Relaxed structures: Nb4Se3S3

In Nb4Se3S3, a fraction x of the Nb atoms was replaced by Ta. Every composition used one cell of 10 atoms with 4 of these sites, and the atoms and the lattice relaxed.

Nb4Se3S3 (Pm), relaxed in r2SCAN (our DFT code):
{"group": "Pm", "cell": {"a": 6.422, "b": 3.418, "c": 9.144, "beta": 104.09}, "sites": [["Nb", "1a", 0.1082, 0, 0.1378], ["Nb", "1a", 0.3237, 0, 0.5039], ["Nb", "1b", 0.6883, 0.5, 0.4959], ["Nb", "1b", 0.8778, 0.5, 0.866], ["S", "1b", 0.0449, 0.5, 0.3445], ["S", "1b", 0.2493, 0.5, 0.9956], ["S", "1b", 0.4856, 0.5, 0.6898], ["Se", "1a", 0.529, 0, 0.2938], ["Se", "1a", 0.7131, 0, 0.0116], ["Se", "1a", 0.98, 0, 0.6613]]}

Nb4Se3S3 (Pm), relaxed in PBEsol (our DFT code):
{"group": "Pm", "cell": {"a": 6.352, "b": 3.319, "c": 9.015, "beta": 103.81}, "sites": [["Nb", "1a", 0.1056, 0, 0.1401], ["Nb", "1a", 0.317, 0, 0.5029], ["Nb", "1b", 0.6969, 0.5, 0.4955], ["Nb", "1b", 0.8788, 0.5, 0.8648], ["S", "1b", 0.0343, 0.5, 0.3456], ["S", "1b", 0.2541, 0.5, 0.9929], ["S", "1b", 0.4911, 0.5, 0.6914], ["Se", "1a", 0.5244, 0, 0.2901], ["Se", "1a", 0.7068, 0, 0.0144], ["Se", "1a", 0.991, 0, 0.6623]]}

Nb4Se3S3 (Pm), relaxed in BEEF-vdW (VASP):
{"group": "Pm", "cell": {"a": 6.493, "b": 3.394, "c": 9.207, "beta": 104.46}, "sites": [["Nb", "1a", 0.1065, 0, 0.138], ["Nb", "1a", 0.322, 0, 0.5016], ["Nb", "1b", 0.6896, 0.5, 0.4985], ["Nb", "1b", 0.8789, 0.5, 0.866], ["S", "1b", 0.043, 0.5, 0.3437], ["S", "1b", 0.2494, 0.5, 0.9949], ["S", "1b", 0.4867, 0.5, 0.6898], ["Se", "1a", 0.5281, 0, 0.2934], ["Se", "1a", 0.7115, 0, 0.0122], ["Se", "1a", 0.9842, 0, 0.662]]}

Nb4Se3S3 (Pm), relaxed in HSE06 (our DFT code):
{"group": "Pm", "cell": {"a": 6.396, "b": 3.385, "c": 9.073, "beta": 104.31}, "sites": [["Nb", "1a", 0.1074, 0, 0.138], ["Nb", "1a", 0.3248, 0, 0.5035], ["Nb", "1b", 0.6873, 0.5, 0.4958], ["Nb", "1b", 0.8787, 0.5, 0.8662], ["S", "1b", 0.0435, 0.5, 0.3448], ["S", "1b", 0.251, 0.5, 0.9955], ["S", "1b", 0.4859, 0.5, 0.6907], ["Se", "1a", 0.5288, 0, 0.2922], ["Se", "1a", 0.712, 0, 0.0122], ["Se", "1a", 0.9807, 0, 0.6611]]}

Nb4Se3S3 (Pm), relaxed in HISS+SOC (our DFT code):
{"group": "Pm", "cell": {"a": 6.384, "b": 3.384, "c": 9.058, "beta": 104.24}, "sites": [["Nb", "1a", 0.1075, 0, 0.1366], ["Nb", "1a", 0.3257, 0, 0.5038], ["Nb", "1b", 0.6856, 0.5, 0.4956], ["Nb", "1b", 0.88, 0.5, 0.8676], ["S", "1b", 0.0456, 0.5, 0.3446], ["S", "1b", 0.2518, 0.5, 0.9955], ["S", "1b", 0.4854, 0.5, 0.691], ["Se", "1a", 0.5283, 0, 0.2925], ["Se", "1a", 0.7121, 0, 0.0117], ["Se", "1a", 0.978, 0, 0.661]]}

TaNb3Se3S3 (Pm), relaxed in PBEsol (our DFT code):
{"group": "Pm", "cell": {"a": 6.351, "b": 3.317, "c": 9.008, "beta": 103.74}, "sites": [["Nb", "1a", 0.1058, 0, 0.1407], ["Nb", "1a", 0.3188, 0, 0.5034], ["Nb", "1b", 0.6963, 0.5, 0.4949], ["S", "1b", 0.0349, 0.5, 0.3465], ["S", "1b", 0.2531, 0.5, 0.9912], ["S", "1b", 0.4926, 0.5, 0.6924], ["Se", "1a", 0.5238, 0, 0.2893], ["Se", "1a", 0.7056, 0, 0.0128], ["Se", "1a", 0.9901, 0, 0.664], ["Ta", "1b", 0.879, 0.5, 0.8649]]}

TaNb3Se3S3 (Pm), relaxed in BEEF-vdW (VASP):
{"group": "Pm", "cell": {"a": 6.494, "b": 3.396, "c": 9.2, "beta": 104.49}, "sites": [["Nb", "1a", 0.1072, 0, 0.1392], ["Nb", "1a", 0.3252, 0, 0.502], ["Nb", "1b", 0.6881, 0.5, 0.4974], ["S", "1b", 0.0441, 0.5, 0.3446], ["S", "1b", 0.2478, 0.5, 0.993], ["S", "1b", 0.4882, 0.5, 0.6909], ["Se", "1a", 0.5278, 0, 0.2921], ["Se", "1a", 0.7103, 0, 0.0103], ["Se", "1a", 0.9826, 0, 0.6647], ["Ta", "1b", 0.8787, 0.5, 0.8659]]}

TaNb3Se3S3 (Pm), relaxed in HSE06 (our DFT code):
{"group": "Pm", "cell": {"a": 6.398, "b": 3.379, "c": 9.078, "beta": 104.2}, "sites": [["Nb", "1a", 0.108, 0, 0.1398], ["Nb", "1a", 0.3269, 0, 0.5038], ["Nb", "1b", 0.6862, 0.5, 0.4947], ["S", "1b", 0.0438, 0.5, 0.3455], ["S", "1b", 0.2495, 0.5, 0.9935], ["S", "1b", 0.4879, 0.5, 0.6916], ["Se", "1a", 0.5275, 0, 0.291], ["Se", "1a", 0.7111, 0, 0.0106], ["Se", "1a", 0.9802, 0, 0.6634], ["Ta", "1b", 0.879, 0.5, 0.866]]}

Ta2Nb2Se3S3 (Pm), relaxed in PBEsol (our DFT code):
{"group": "Pm", "cell": {"a": 6.35, "b": 3.311, "c": 9.016, "beta": 103.89}, "sites": [["Nb", "1a", 0.3173, 0, 0.5028], ["Nb", "1b", 0.8788, 0.5, 0.8647], ["S", "1b", 0.0325, 0.5, 0.343], ["S", "1b", 0.2555, 0.5, 0.9955], ["S", "1b", 0.4921, 0.5, 0.6925], ["Se", "1a", 0.5263, 0, 0.2896], ["Se", "1a", 0.7078, 0, 0.0153], ["Se", "1a", 0.9899, 0, 0.66], ["Ta", "1a", 0.1053, 0, 0.1405], ["Ta", "1b", 0.6945, 0.5, 0.4962]]}

Ta2Nb2Se3S3 (Pm), relaxed in BEEF-vdW (VASP):
{"group": "Pm", "cell": {"a": 6.514, "b": 3.377, "c": 9.221, "beta": 104.71}, "sites": [["Nb", "1a", 0.3214, 0, 0.5014], ["Nb", "1b", 0.8789, 0.5, 0.866], ["S", "1b", 0.0422, 0.5, 0.339], ["S", "1b", 0.2512, 0.5, 0.9972], ["S", "1b", 0.4879, 0.5, 0.6918], ["Se", "1a", 0.53, 0, 0.2932], ["Se", "1a", 0.7135, 0, 0.014], ["Se", "1a", 0.9827, 0, 0.659], ["Ta", "1a", 0.1066, 0, 0.1378], ["Ta", "1b", 0.6855, 0.5, 0.5006]]}

Ta2Nb2Se3S3 (Pm), relaxed in HSE06 (our DFT code):
{"group": "Pm", "cell": {"a": 6.403, "b": 3.378, "c": 9.086, "beta": 104.44}, "sites": [["Nb", "1a", 0.3245, 0, 0.5039], ["Nb", "1b", 0.8783, 0.5, 0.8655], ["S", "1b", 0.0425, 0.5, 0.3413], ["S", "1b", 0.2522, 0.5, 0.9981], ["S", "1b", 0.4869, 0.5, 0.6921], ["Se", "1a", 0.5307, 0, 0.2919], ["Se", "1a", 0.7136, 0, 0.0134], ["Se", "1a", 0.9796, 0, 0.6586], ["Ta", "1a", 0.1076, 0, 0.1384], ["Ta", "1b", 0.6841, 0.5, 0.4969]]}

Ta2Nb2Se3S3 (Pm), relaxed in HISS+SOC (our DFT code):
{"group": "Pm", "cell": {"a": 6.396, "b": 3.373, "c": 9.074, "beta": 104.44}, "sites": [["Nb", "1a", 0.3248, 0, 0.5041], ["Nb", "1b", 0.8796, 0.5, 0.8666], ["S", "1b", 0.045, 0.5, 0.3403], ["S", "1b", 0.2533, 0.5, 0.9983], ["S", "1b", 0.4862, 0.5, 0.6926], ["Se", "1a", 0.5304, 0, 0.2925], ["Se", "1a", 0.7145, 0, 0.0132], ["Se", "1a", 0.9763, 0, 0.6582], ["Ta", "1a", 0.1083, 0, 0.137], ["Ta", "1b", 0.6815, 0.5, 0.4972]]}

Ta3NbSe3S3 (Pm), relaxed in PBEsol (our DFT code):
{"group": "Pm", "cell": {"a": 6.349, "b": 3.306, "c": 9.003, "beta": 103.81}, "sites": [["Nb", "1a", 0.3191, 0, 0.5036], ["S", "1b", 0.0327, 0.5, 0.3437], ["S", "1b", 0.2548, 0.5, 0.9934], ["S", "1b", 0.494, 0.5, 0.6937], ["Se", "1a", 0.5253, 0, 0.2886], ["Se", "1a", 0.7064, 0, 0.014], ["Se", "1a", 0.9895, 0, 0.6619], ["Ta", "1a", 0.1053, 0, 0.1407], ["Ta", "1b", 0.6939, 0.5, 0.4955], ["Ta", "1b", 0.8791, 0.5, 0.8649]]}

Ta3NbSe3S3 (Pm), relaxed in BEEF-vdW (VASP):
{"group": "Pm", "cell": {"a": 6.514, "b": 3.374, "c": 9.203, "beta": 104.68}, "sites": [["Nb", "1a", 0.3243, 0, 0.5022], ["S", "1b", 0.0425, 0.5, 0.34], ["S", "1b", 0.2502, 0.5, 0.995], ["S", "1b", 0.4901, 0.5, 0.6931], ["Se", "1a", 0.5289, 0, 0.2917], ["Se", "1a", 0.7116, 0, 0.0122], ["Se", "1a", 0.9821, 0, 0.6618], ["Ta", "1a", 0.1067, 0, 0.1384], ["Ta", "1b", 0.6845, 0.5, 0.4993], ["Ta", "1b", 0.8791, 0.5, 0.8662]]}

Ta3NbSe3S3 (Pm), relaxed in HSE06 (our DFT code):
{"group": "Pm", "cell": {"a": 6.407, "b": 3.372, "c": 9.079, "beta": 104.38}, "sites": [["Nb", "1a", 0.3268, 0, 0.5043], ["S", "1b", 0.043, 0.5, 0.3417], ["S", "1b", 0.2511, 0.5, 0.9959], ["S", "1b", 0.4889, 0.5, 0.6933], ["Se", "1a", 0.5293, 0, 0.2906], ["Se", "1a", 0.7124, 0, 0.0119], ["Se", "1a", 0.9791, 0, 0.6612], ["Ta", "1a", 0.1081, 0, 0.1394], ["Ta", "1b", 0.6828, 0.5, 0.496], ["Ta", "1b", 0.8784, 0.5, 0.8656]]}

Ta4Se3S3 (Pm), relaxed in PBEsol (our DFT code):
{"group": "Pm", "cell": {"a": 6.341, "b": 3.299, "c": 8.998, "beta": 103.85}, "sites": [["S", "1b", 0.0341, 0.5, 0.3457], ["S", "1b", 0.2554, 0.5, 0.9928], ["S", "1b", 0.4902, 0.5, 0.6943], ["Se", "1a", 0.5249, 0, 0.2882], ["Se", "1a", 0.7065, 0, 0.0141], ["Se", "1a", 0.9908, 0, 0.6612], ["Ta", "1a", 0.106, 0, 0.1402], ["Ta", "1a", 0.319, 0, 0.503], ["Ta", "1b", 0.6938, 0.5, 0.496], ["Ta", "1b", 0.8793, 0.5, 0.8645]]}

Ta4Se3S3 (Pm), relaxed in BEEF-vdW (VASP):
{"group": "Pm", "cell": {"a": 6.506, "b": 3.36, "c": 9.193, "beta": 104.64}, "sites": [["S", "1b", 0.0427, 0.5, 0.3431], ["S", "1b", 0.2511, 0.5, 0.994], ["S", "1b", 0.4861, 0.5, 0.6932], ["Se", "1a", 0.5278, 0, 0.291], ["Se", "1a", 0.7115, 0, 0.0127], ["Se", "1a", 0.9843, 0, 0.6612], ["Ta", "1a", 0.1072, 0, 0.1377], ["Ta", "1a", 0.3234, 0, 0.5012], ["Ta", "1b", 0.6862, 0.5, 0.4997], ["Ta", "1b", 0.8797, 0.5, 0.8661]]}

Ta4Se3S3 (Pm), relaxed in HSE06 (our DFT code):
{"group": "Pm", "cell": {"a": 6.402, "b": 3.345, "c": 9.077, "beta": 104.27}, "sites": [["S", "1b", 0.041, 0.5, 0.3447], ["S", "1b", 0.2529, 0.5, 0.995], ["S", "1b", 0.4871, 0.5, 0.6937], ["Se", "1a", 0.527, 0, 0.2899], ["Se", "1a", 0.711, 0, 0.0123], ["Se", "1a", 0.9831, 0, 0.6603], ["Ta", "1a", 0.107, 0, 0.1381], ["Ta", "1a", 0.3247, 0, 0.5031], ["Ta", "1b", 0.6861, 0.5, 0.4966], ["Ta", "1b", 0.8801, 0.5, 0.8663]]}

Ta4Se3S3 (Pm), relaxed in HISS+SOC (our DFT code):
{"group": "Pm", "cell": {"a": 6.383, "b": 3.361, "c": 9.042, "beta": 104.32}, "sites": [["S", "1b", 0.0451, 0.5, 0.3445], ["S", "1b", 0.2529, 0.5, 0.9953], ["S", "1b", 0.4846, 0.5, 0.6939], ["Se", "1a", 0.5283, 0, 0.2905], ["Se", "1a", 0.7119, 0, 0.0114], ["Se", "1a", 0.9789, 0, 0.6602], ["Ta", "1a", 0.1083, 0, 0.1374], ["Ta", "1a", 0.3268, 0, 0.504], ["Ta", "1b", 0.6834, 0.5, 0.4961], ["Ta", "1b", 0.8799, 0.5, 0.8666]]}
